Relaxed structures: SnPtO4

Films of SnPtO4 with (100) faces were cut to different thicknesses. Each has the bulk's composition, and bare surfaces. Indices refer to the conventional cell of the ordered crystal (Cmmm). On the tetragonal axes of the simpler crystal in which Sn and Pt aren't told apart, (100) is of the type {110}. The in-plane lattice was held at the bulk's, and all atoms relaxed.

SnPtO4 (Cmmm), relaxed in LDA (SIESTA):
{"group": "Cmmm", "cell": {"a": 6.488, "b": 6.548, "c": 3.212}, "sites": [["O", "4g", 0.1971, 0.5, 0], ["O", "4j", 0, 0.1825, 0.5], ["Pt", "2a", 0, 0, 0], ["Sn", "2c", 0, 0.5, 0.5]]}

The (100) surface of SnPtO4 (Cmmm), 6.5 Å film, relaxed in r2SCAN (our DFT code):
12
Lattice="3.1982 0 0 0 6.5987 0 0 0 18.822" pbc="T T F"
O 0 0 6.483
Sn 1.599 0 7.631
O 1.599 2.092 7.738
O 1.599 4.506 7.738
Pt 0 3.299 7.852
O 0 0 9.037
O 0 3.299 9.785
Pt 0 0 10.97
O 1.599 1.207 11.084
O 1.599 5.392 11.084
Sn 1.599 3.299 11.191
O 0 3.299 12.339

The (100) surface of SnPtO4 (Cmmm), 6.5 Å film, relaxed in PBEsol (our DFT code):
12
Lattice="3.205 0 0 0 6.5931 0 0 0 18.822" pbc="T T F"
O 0 0 6.474
Sn 1.603 0 7.632
O 1.603 2.108 7.695
O 1.603 4.485 7.695
Pt 0 3.297 7.844
O 0 0 9.036
O 0 3.297 9.786
Pt 0 0 10.978
O 1.603 1.189 11.127
O 1.603 5.405 11.127
Sn 1.603 3.297 11.19
O 0 3.297 12.348

The (100) surface of SnPtO4 (Cmmm), 6.5 Å film, relaxed in BEEF-vdW (VASP):
12
Lattice="3.2493 0 0 0 6.7151 0 0 0 18.822" pbc="T T F"
O 0 0 6.424
Sn 1.625 0 7.595
O 1.625 2.138 7.668
O 1.625 4.577 7.668
Pt 0 3.358 7.822
O 0 0 9.02
O 0 3.358 9.802
Pt 0 0 11
O 1.625 1.22 11.154
Sn 1.625 3.358 11.227
O 1.625 5.496 11.154
O 0 3.358 12.398

The (100) surface of SnPtO4 (Cmmm), 6.5 Å film, relaxed in LDA (SIESTA):
12
Lattice="3.212 0 0 0 6.548 0 0 0 18.822" pbc="T T F"
O 0 0 6.466
Sn 1.606 0 7.635
O 1.606 2.105 7.704
O 1.606 4.443 7.704
Pt 0 3.274 7.854
O 0 0 9.035
O 0 3.274 9.787
Pt 0 0 10.968
O 1.606 1.169 11.118
O 1.606 5.379 11.118
Sn 1.606 3.274 11.187
O 0 3.274 12.356

The (100) surface of SnPtO4 (Cmmm), 9.8 Å film, relaxed in r2SCAN (our DFT code) (doubtful):
18
Lattice="3.1982 0 0 0 6.5987 0 0 0 22.0851" pbc="T T F"
O 0 0 6.47
Sn 1.599 0 7.646
O 1.599 2.11 7.664
O 1.599 4.489 7.664
Pt 0 3.299 7.792
O 0 0 9.048
O 0 3.299 9.763
Pt 0 0 11.043
O 1.599 1.243 11.043
Sn 1.599 3.299 11.043
O 1.599 5.355 11.043
O 0 3.299 12.323
O 0 0 13.037
Pt 0 3.299 14.293
Sn 1.599 0 14.439
O 1.599 2.11 14.421
O 1.599 4.489 14.421
O 0 0 15.615

The (100) surface of SnPtO4 (Cmmm), 9.8 Å film, relaxed in PBEsol (our DFT code):
18
Lattice="3.205 0 0 0 6.5931 0 0 0 22.0851" pbc="T T F"
O 0 0 6.461
Sn 1.603 0 7.634
O 1.603 2.134 7.602
O 1.603 4.459 7.602
Pt 0 3.297 7.664
O 0 0 9.059
O 0 3.297 9.77
Pt 0 0 11.043
O 1.603 1.205 11.043
Sn 1.603 3.297 11.043
O 1.603 5.388 11.043
O 0 3.297 12.315
O 0 0 13.027
Pt 0 3.297 14.422
Sn 1.603 0 14.451
O 1.603 2.134 14.483
O 1.603 4.459 14.483
O 0 0 15.624

The (100) surface of SnPtO4 (Cmmm), 9.8 Å film, relaxed in BEEF-vdW (VASP):
18
Lattice="3.2493 0 0 0 6.7151 0 0 0 22.0851" pbc="T T F"
O 0 0 6.383
O 1.625 2.165 7.54
O 1.625 4.55 7.54
Sn 1.625 0 7.571
Pt 0 3.358 7.593
O 0 0 9.016
O 0 3.358 9.758
Pt 0 0 11.043
O 1.625 1.235 11.043
Sn 1.625 3.358 11.043
O 1.625 5.48 11.043
O 0 3.358 12.327
O 0 0 13.069
Sn 1.625 0 14.514
O 1.625 2.165 14.545
Pt 0 3.358 14.492
O 1.625 4.55 14.545
O 0 0 15.702

The (100) surface of SnPtO4 (Cmmm), 9.8 Å film, relaxed in LDA (SIESTA):
18
Lattice="3.212 0 0 0 6.548 0 0 0 22.0851" pbc="T T F"
O 0 0 6.474
O 1.606 2.125 7.632
O 1.606 4.423 7.632
Sn 1.606 0 7.656
Pt 0 3.274 7.692
O 0 0 9.079
O 0 3.274 9.764
Pt 0 0 11.043
O 1.606 1.185 11.043
Sn 1.606 3.274 11.043
O 1.606 5.363 11.043
O 0 3.274 12.322
O 0 0 13.007
Sn 1.606 0 14.429
Pt 0 3.274 14.393
O 1.606 2.125 14.453
O 1.606 4.423 14.453
O 0 0 15.611

The (100) surface of SnPtO4 (Cmmm), 13.1 Å film, relaxed in r2SCAN (our DFT code):
24
Lattice="3.1982 0 0 0 6.5987 0 0 0 25.3482" pbc="T T F"
O 0 0 6.466
Sn 1.599 0 7.633
O 1.599 2.106 7.68
O 1.599 4.493 7.68
Pt 0 3.299 7.806
O 0 0 9.034
O 0 3.299 9.748
Pt 0 0 10.993
O 1.599 1.236 11.02
O 1.599 5.363 11.02
Sn 1.599 3.299 11.071
O 0 3.299 12.305
O 0 0 13.044
Sn 1.599 0 14.277
O 1.599 2.063 14.328
O 1.599 4.535 14.328
Pt 0 3.299 14.355
O 0 0 15.601
O 0 3.299 16.314
Pt 0 0 17.542
O 1.599 1.193 17.669
Sn 1.599 3.299 17.715
O 1.599 5.405 17.669
O 0 3.299 18.882

The (100) surface of SnPtO4 (Cmmm), 13.1 Å film, relaxed in PBEsol (our DFT code):
24
Lattice="3.205 0 0 0 6.5931 0 0 0 25.3482" pbc="T T F"
O 0 0 6.451
Sn 1.603 0 7.622
O 1.603 2.123 7.623
O 1.603 4.47 7.623
Pt 0 3.297 7.786
O 0 0 9.033
O 0 3.297 9.767
Pt 0 0 10.99
O 1.603 1.218 11.031
O 1.603 5.375 11.031
Sn 1.603 3.297 11.076
O 0 3.297 12.329
O 0 0 13.019
Sn 1.603 0 14.272
O 1.603 2.078 14.317
O 1.603 4.515 14.317
Pt 0 3.297 14.358
O 0 0 15.582
O 0 3.297 16.316
Pt 0 0 17.562
O 1.603 1.173 17.725
Sn 1.603 3.297 17.726
O 1.603 5.42 17.725
O 0 3.297 18.898

The (100) surface of SnPtO4 (Cmmm), 13.1 Å film, relaxed in BEEF-vdW (VASP):
24
Lattice="3.2493 0 0 0 6.7151 0 0 0 25.3482" pbc="T T F"
O 0 0 6.345
Sn 1.625 0 7.533
O 1.625 2.152 7.542
O 1.625 4.563 7.542
Pt 0 3.358 7.705
O 0 0 8.961
O 0 3.358 9.715
Pt 0 0 10.956
O 1.625 1.25 10.999
Sn 1.625 3.358 11.049
O 1.625 5.465 10.999
O 0 3.358 12.312
O 0 0 13.036
Sn 1.625 0 14.299
O 1.625 2.107 14.349
O 1.625 4.608 14.349
Pt 0 3.358 14.393
O 0 0 15.634
O 0 3.358 16.388
Pt 0 0 17.644
O 1.625 1.206 17.806
Sn 1.625 3.358 17.816
O 1.625 5.51 17.806
O 0 3.358 19.003

The (100) surface of SnPtO4 (Cmmm), 13.1 Å film, relaxed in LDA (SIESTA):
24
Lattice="3.212 0 0 0 6.548 0 0 0 25.3482" pbc="T T F"
O 0 0 6.464
Sn 1.606 0 7.645
O 1.606 2.118 7.646
O 1.606 4.43 7.646
Pt 0 3.274 7.812
O 0 0 9.053
O 0 3.274 9.785
Pt 0 0 10.996
O 1.606 1.196 11.044
O 1.606 5.352 11.044
Sn 1.606 3.274 11.093
O 0 3.274 12.35
O 0 0 12.999
Sn 1.606 0 14.256
O 1.606 2.078 14.305
O 1.606 4.47 14.305
Pt 0 3.274 14.353
O 0 0 15.563
O 0 3.274 16.295
Pt 0 0 17.536
O 1.606 1.156 17.702
Sn 1.606 3.274 17.703
O 1.606 5.392 17.702
O 0 3.274 18.884

The (100) surface of SnPtO4 (Cmmm), 16.3 Å film, relaxed in r2SCAN (our DFT code):
30
Lattice="3.1982 0 0 0 6.5987 0 0 0 28.6114" pbc="T T F"
O 0 0 6.461
Sn 1.599 0 7.631
O 1.599 2.108 7.672
O 1.599 4.491 7.672
Pt 0 3.299 7.803
O 0 0 9.03
O 0 3.299 9.75
Pt 0 0 10.998
O 1.599 1.24 11.019
O 1.599 5.359 11.019
Sn 1.599 3.299 11.059
O 0 3.299 12.31
O 0 0 13.028
Sn 1.599 0 14.306
O 1.599 2.077 14.306
Pt 0 3.299 14.306
O 1.599 4.522 14.306
O 0 0 15.584
O 0 3.299 16.302
Pt 0 0 17.613
O 1.599 1.24 17.592
Sn 1.599 3.299 17.552
O 1.599 5.359 17.592
O 0 3.299 18.861
O 0 0 19.581
Pt 0 3.299 20.809
O 1.599 2.108 20.939
O 1.599 4.491 20.939
Sn 1.599 0 20.981
O 0 0 22.151

The (100) surface of SnPtO4 (Cmmm), 16.3 Å film, relaxed in PBEsol (our DFT code):
30
Lattice="3.205 0 0 0 6.5931 0 0 0 28.6114" pbc="T T F"
O 0 0 6.453
Sn 1.603 0 7.625
O 1.603 2.125 7.603
O 1.603 4.468 7.603
Pt 0 3.297 7.768
O 0 0 9.04
O 0 3.297 9.761
Pt 0 0 11.002
O 1.603 1.22 11.04
O 1.603 5.373 11.04
Sn 1.603 3.297 11.056
O 0 3.297 12.321
O 0 0 13.022
Sn 1.603 0 14.306
O 1.603 2.085 14.306
Pt 0 3.297 14.306
O 1.603 4.508 14.306
O 0 0 15.59
O 0 3.297 16.291
Pt 0 0 17.609
O 1.603 1.22 17.572
Sn 1.603 3.297 17.556
O 1.603 5.373 17.572
O 0 3.297 18.85
O 0 0 19.572
Pt 0 3.297 20.843
Sn 1.603 0 20.986
O 1.603 2.125 21.008
O 1.603 4.468 21.008
O 0 0 22.158

The (100) surface of SnPtO4 (Cmmm), 16.3 Å film, relaxed in BEEF-vdW (VASP):
30
Lattice="3.2493 0 0 0 6.7151 0 0 0 28.6114" pbc="T T F"
O 0 0 6.322
Sn 1.625 0 7.51
O 1.625 2.154 7.499
O 1.625 4.561 7.499
Pt 0 3.358 7.661
O 0 0 8.941
O 0 3.358 9.684
Pt 0 0 10.941
O 1.625 1.252 10.98
Sn 1.625 3.358 11.002
O 1.625 5.463 10.98
O 0 3.358 12.278
O 0 0 13.006
Sn 1.625 0 14.306
O 1.625 2.116 14.306
Pt 0 3.358 14.306
O 1.625 4.599 14.306
O 0 0 15.606
O 0 3.358 16.333
O 1.625 1.252 17.631
Sn 1.625 3.358 17.609
O 1.625 5.463 17.631
Pt 0 0 17.67
O 0 3.358 18.927
O 0 0 19.671
Pt 0 3.358 20.95
Sn 1.625 0 21.101
O 1.625 2.154 21.113
O 1.625 4.561 21.113
O 0 0 22.29

The (100) surface of SnPtO4 (Cmmm), 16.3 Å film, relaxed in LDA (SIESTA):
30
Lattice="3.212 0 0 0 6.548 0 0 0 28.6114" pbc="T T F"
O 0 0 6.485
O 1.606 2.119 7.635
O 1.606 4.429 7.635
Sn 1.606 0 7.665
Pt 0 3.274 7.796
O 0 0 9.079
O 0 3.274 9.78
Pt 0 0 11.025
O 1.606 1.197 11.07
Sn 1.606 3.274 11.073
O 1.606 5.351 11.07
O 0 3.274 12.34
O 0 0 13.022
Sn 1.606 0 14.306
O 1.606 2.083 14.306
Pt 0 3.274 14.306
O 1.606 4.465 14.306
O 0 0 15.59
O 0 3.274 16.272
O 1.606 1.197 17.541
Sn 1.606 3.274 17.538
O 1.606 5.351 17.541
Pt 0 0 17.586
O 0 3.274 18.831
O 0 0 19.532
Pt 0 3.274 20.816
Sn 1.606 0 20.946
O 1.606 2.119 20.976
O 1.606 4.429 20.976
O 0 0 22.126
